Relaxed structures: CoPt

Films of CoPt with (110) faces were cut to different thicknesses. Each has the bulk's composition, and bare surfaces. The in-plane lattice was held at the bulk's, and all atoms relaxed.

The (110) surface of CoPt (P4/mmm), 3.8 Å film, spin-polarized, relaxed in PBE:
4
Lattice="3.7305 0 0 0 3.8084 0 0 0 14.9027" pbc="T T F"
Pt 1.865 0 6.509
Co 0 1.904 6.664
Co 0 0 8.238
Pt 1.865 1.904 8.394

The (110) surface of CoPt (P4/mmm), 5.7 Å film, spin-polarized, relaxed in PBE:
6
Lattice="3.7305 0 0 0 3.8084 0 0 0 16.8055" pbc="T T F"
Pt 1.865 0 6.509
Co 0 1.904 6.587
Co 0 0 8.403
Pt 1.865 1.904 8.403
Co 0 1.904 10.218
Pt 1.865 0 10.296

The (110) surface of CoPt (P4/mmm), 7.6 Å film, spin-polarized, relaxed in PBE:
8
Lattice="3.7305 0 0 0 3.8084 0 0 0 18.7082" pbc="T T F"
Pt 1.865 0 6.51
Co 0 1.904 6.609
Co 0 0 8.302
Pt 1.865 1.904 8.407
Pt 1.865 0 10.301
Co 0 1.904 10.406
Co 0 0 12.099
Pt 1.865 1.904 12.199

The (110) surface of CoPt (P4/mmm), 9.5 Å film, spin-polarized, relaxed in PBE:
10
Lattice="3.7305 0 0 0 3.8084 0 0 0 20.6109" pbc="T T F"
Pt 1.865 0 6.514
Co 0 1.904 6.6
Co 0 0 8.345
Pt 1.865 1.904 8.41
Pt 1.865 0 10.305
Co 0 1.904 10.305
Pt 1.865 1.904 12.201
Co 0 0 12.266
Co 0 1.904 14.011
Pt 1.865 0 14.096
